Relaxed structures: NaLiV2Se4

A uniaxial stress strained NaLiV2Se4 along [001]. Positive strain is tensile. Indices refer to the conventional cell of the ordered crystal (P2/m). On the hexagonal axes of the simpler crystal in which Li and Na aren't told apart, [001] is of the type <0001>. The atoms and the rest of the lattice relaxed, so that the only stress is the imposed one.

NaLiV2Se4 (P2/m), -0.75% uniaxial strain along [001], spin-polarized, relaxed in PBEsol (GPAW):
{"group": "P2/m", "cell": {"a": 6.473, "b": 3.613, "c": 6.555, "beta": 90.15}, "sites": [["Li", "1c", 0, 0, 0.5], ["Na", "1h", 0.5, 0.5, 0.5], ["Se", "2m", 0.3246, 0, 0.2119], ["Se", "2n", 0.165, 0.5, 0.7797], ["V", "1a", 0, 0, 0], ["V", "1e", 0.5, 0.5, 0]]}

NaLiV2Se4 (P2/m), +0.75% uniaxial strain along [001], spin-polarized, relaxed in PBEsol (GPAW):
{"group": "P2/m", "cell": {"a": 6.455, "b": 3.596, "c": 6.655, "beta": 90.19}, "sites": [["Li", "1c", 0, 0, 0.5], ["Na", "1h", 0.5, 0.5, 0.5], ["Se", "2m", 0.3246, 0, 0.2108], ["Se", "2n", 0.1656, 0.5, 0.7811], ["V", "1a", 0, 0, 0], ["V", "1e", 0.5, 0.5, 0]]}

NaLiV2Se4 (P2/m), +1.5% uniaxial strain along [001], spin-polarized, relaxed in PBEsol (GPAW):
{"group": "P2/m", "cell": {"a": 6.441, "b": 3.591, "c": 6.704, "beta": 90.21}, "sites": [["Li", "1c", 0, 0, 0.5], ["Na", "1h", 0.5, 0.5, 0.5], ["Se", "2m", 0.3249, 0, 0.2102], ["Se", "2n", 0.1656, 0.5, 0.7819], ["V", "1a", 0, 0, 0], ["V", "1e", 0.5, 0.5, 0]]}

NaLiV2Se4 (P2/m), +1.5% uniaxial strain along [001], other dimensions held, spin-polarized, relaxed in PBEsol (GPAW):
{"group": "P2/m", "cell": {"a": 6.466, "b": 3.602, "c": 6.704, "beta": 90.17}, "sites": [["Li", "1c", 0, 0, 0.5], ["Na", "1h", 0.5, 0.5, 0.5], ["Se", "2m", 0.3248, 0, 0.2096], ["Se", "2n", 0.1658, 0.5, 0.7825], ["V", "1a", 0, 0, 0], ["V", "1e", 0.5, 0.5, 0]]}
